Relaxed structures: CoNiAl2

Films of CoNiAl2 with (001) faces were cut to different thicknesses. Each has the bulk's composition, and bare surfaces. The in-plane lattice was held at the bulk's, and all atoms relaxed.

The (001) surface of CoNiAl2 (P21), 4.6 Å film, relaxed in PBEsol (VASP):
8
Lattice="4.5633 0 0 0 4.5584 0 0 0 16.7616" pbc="T T F"
Al 0.477 2.674 7.005
Al 2.734 4.155 6.972
Ni 0.369 0.447 7.511
Co 2.698 1.84 7.575
Co 1.831 4.119 9.187
Ni 4.161 2.727 9.251
Al 4.053 0.395 9.756
Al 1.796 1.876 9.789
